Orthorhombic Ta2Ru3Al3 from first principles

Ta2Ru3Al3 was built from Ta2Ru3Co3 (Pmmm; itself made from TaCo3 by substitution) by replacing Co by Al.

Method
We optimised the atoms and lattice with plane-wave PBE in Quantum ESPRESSO, keeping the symmetry. For comparison we relaxed it with the machine-learned potential PET-OMat-S.

Computing times, on virtual CPUs of a shared server
Method | k-points | Work | Runs | Total CPU time
PBE (Quantum ESPRESSO) | 11×11×5 | 4 cells of 8 atoms, relaxed | 20 | 13 h
PET-OMat-S | n/a | 4 cells of 8 atoms, relaxed, some with phonons and elastic constants | 83 | 0.7 min
This crystal was computed as one of a series. A total includes any relaxation, mostly from another method's geometry, and further runs for band edges, spin states, other properties or references, whose cells and meshes can differ.

The cell's proportions changed by 45% as it relaxed. The density of states is a broadened average over interpolated bands, and can be 20% or more from the value at the Fermi level itself.

Properties
Property | Method and value
Formation energy (eV/atom) | PBE gives −0.436, PET-OMat-S gives −0.444
Volume per atom (Å³) | PBE gives 15.19, PET-OMat-S gives 15.17
Bulk modulus (GPa) | PET-OMat-S gives 190
Density of states at E_F (states/eV per atom) | PBE gives 0.47

It has no band gap in PBE, and the states at the Fermi level are mainly Ta d and Ru d.

Stability
At 0 K, PET-OMat-S finds no imaginary vibration in a supercell of 64 atoms.

Structure
The crystal is orthorhombic (Pmmm). Its primitive cell in extended XYZ format, in Å:
8
Lattice="3.0973 0 0 0 -4.3847 0 0 0 -8.9495" pbc="T T T"
Al 0 -2.192 -6.6
Al 1.549 -2.192 0
Al 0 -2.192 -2.35
Ru 1.549 0 -6.695
Ru 1.549 0 -2.254
Ru 1.549 -2.192 -4.475
Ta 0 0 0
Ta 0 0 -4.475